Computed properties of Sr2LuBiO6 (Fm-3m)

This crystal was modelled from Ba2LuBiO6 (Fm-3m) by replacing Ba by Sr.

Our DFT code relaxed the cell in r2SCAN, with our DFT code's soft PAW datasets, plane waves to 500 eV, Gaussian smearing of 0.02 eV. A copy was also relaxed with the hybrid HSE06 (VASP), PBEsol (our DFT code) and the hybrid r2SCANh+SOC (our DFT code).

Computing times, on virtual CPUs of a shared AMD EPYC server
Method | k-points | One run
r2SCAN (our DFT code) | 5×5×5 | 20 s on 1 CPU
PBEsol (our DFT code) | 5×5×5 | 14 s on 1 CPU
r2SCAN+D3(BJ) (our DFT code) | 5×5×5 | 11 s on 1 CPU
OFR2 (VASP) | 5×5×5 | not given
r2SCANh+SOC (our DFT code) | 3×3×3 | 3.7 min on 2 CPUs
HSE06 (VASP) | 3×3×3 | not given
One run is the wall time to compute the 10-atom cell from scratch, at fixed geometry with those k-points, plus any analysis of its bands, orbitals and charges, which differs between methods. Semilocal runs correct the energies, forces and stresses of r2SCANh+SOC (our DFT code) and HSE06 (VASP) for a coarse k-mesh, and a single run's time leaves them out.

A machine-learned potential finds that this structure, once disturbed, distorts and gains at least 80 meV per atom. The r2SCANh+SOC k-mesh misses a band edge, which was reached by a step of 0.09 eV along the r2SCAN bands. r2SCANh is a global hybrid on r2SCAN. The HSE06 k-mesh is coarse, which can put its gap about 0.05 eV off.

The crystal is cubic, Fm-3m (No. 225), with a = 8.413 Å. Its sites are O 24e (0, 0, 0.254); Sr 8c (1/4, 1/4, 1/4); Lu 4a (0, 0, 0); Bi 4b (0, 0, 1/2). Lu has 6 O at 2.14 Å; Bi has 6 O at 2.07 Å.

At 0 K, r2SCAN finds it unstable, with imaginary vibration at the zone centre (down to 187i cm⁻¹).

Property | r2SCAN | HSE06 | PBEsol | r2SCANh+SOC
Band gap (eV) | 2.51 | 3.83 | 1.97 | 3.54
Formation energy (eV/atom) | −2.601 | −2.430 | −2.428 | n/a
Volume per atom (Å³) | 14.88 | 14.91 | 14.78 | 14.75
Harmonic-mean electron mass (m_e) | 0.321 | 0.321 | 0.286 | n/a
Mean electronic permittivity | 4.25 | n/a | 4.79 | n/a

In r2SCAN the gap is indirect; the valence edge is mainly O p and Lu f; the conduction edge is mainly O p and Bi s.